V2NP (P63/mmc)

This crystal was modelled from V2NAs (P63/mmc) by replacing As by P.

Our DFT code relaxed the cell in r2SCAN, with our DFT code's soft PAW datasets, plane waves to 500 eV, Gaussian smearing of 0.1 eV. A copy was also relaxed with the hybrid HSE06 (our DFT code) and PBEsol (our DFT code).

Computing times, on virtual CPUs of a shared AMD EPYC server
Method | k-points | One run
r2SCAN (our DFT code) | 15×15×4 | 44 s on 1 CPU
PBEsol (our DFT code) | 15×15×4 | 31 s on 1 CPU
TPSS (VASP) | 15×15×4 | not given
MS-PBEl (VASP) | 15×15×4 | not given
HSE06 (our DFT code) | 12×12×3 | 46 s on 4 CPUs
HISS+SOC (our DFT code) | 12×12×3 | 95 s on 16 CPUs
PBEsol+DMFT (w2dynamics) | 20×20×6 | not given
One run is the wall time to compute the 8-atom cell from scratch, at fixed geometry with those k-points, plus any analysis of its bands, orbitals and charges, which differs between methods. DMFT's k-points and times are for primitive cells, which can have fewer atoms, and one run covers its bands and all the iterations of its loop.

The formation energy's elemental references include orthorhombic P. The resistivity is only the part that phonons cause in a perfect, ordered crystal, by the Boltzmann equation with harmonic phonons and no thermal expansion. In tests, half of 74 compounds measured 1.1 to 2 times r2SCAN's value, or 1.2 to 2.1 times PBEsol's, in part from their defects. A quarter measured more, carbides often several times as much, and a few about a third less than was computed. With a mean free path under about 3 nm a real metal's resistivity begins to saturate. That is left out, and may be why PBEsol puts titanium's and vanadium's about 25% high. Vanadium's is 60% high in r2SCAN, which makes its coupling too strong. The mean over directions is the inverse of the mean conductivity, and is near a polycrystal's value. HSE06 tends to make a metal's bands too wide and its moments too large, so a GGA is often nearer to measurement.

Formation energy (eV/atom): r2SCAN gives −0.985, HSE06 gives −0.947, PBEsol gives −1.044
Volume per atom (Å³): r2SCAN gives 10.90, HSE06 gives 10.68, PBEsol gives 10.66
Resistivity from phonons at 300 K (mean over directions), in μΩ cm: r2SCAN gives 56.8, PBEsol gives 39.7
Bulk modulus (GPa): HSE06 gives 240, PBEsol gives 246

It has no band gap in r2SCAN, and the states at the Fermi level are mainly V d. It has none in HSE06 or HISS+SOC either. Dynamical mean-field theory (PBEsol+DMFT in w2dynamics; U = 5.8 eV and J = 0.64 eV on V d; a static U of 6 eV on N p and 2 eV on P p) describes the paramagnet at 600 K. Such results depend on U and J, and some true Mott insulators stay metals. The paramagnet is a Fermi liquid. It has a mass enhancement of 1.3 and no large unscreened d moment.

At 0 K, r2SCAN finds no imaginary vibration in a supercell of 400 atoms.

Hexagonal, P63/mmc (No. 194), with a = 3.040 Å, c = 10.895 Å
N 2a (0, 0, 0)
V 4f (2/3, 1/3, 0.0942)
P 2c (1/3, 2/3, 1/4)